Relaxed structures: ScGaN2

The crystal structure of ScGaN2 was changed from R-3m to I41/amd or Pna21. The composition was held, and the atoms and the lattice relaxed within each structure's symmetry.

ScGaN2 (Pna21), relaxed in PBEsol (Quantum ESPRESSO):
{"group": "Pna2_1", "cell": {"a": 5.804, "b": 6.8, "c": 5.121}, "sites": [["Ga", "4a", 0.0785, 0.1271, 0.9876], ["N", "4a", 0.064, 0.1145, 0.3685], ["N", "4a", 0.0924, 0.6336, 0.3896], ["Sc", "4a", 0.0929, 0.6244, 0.9764]]}
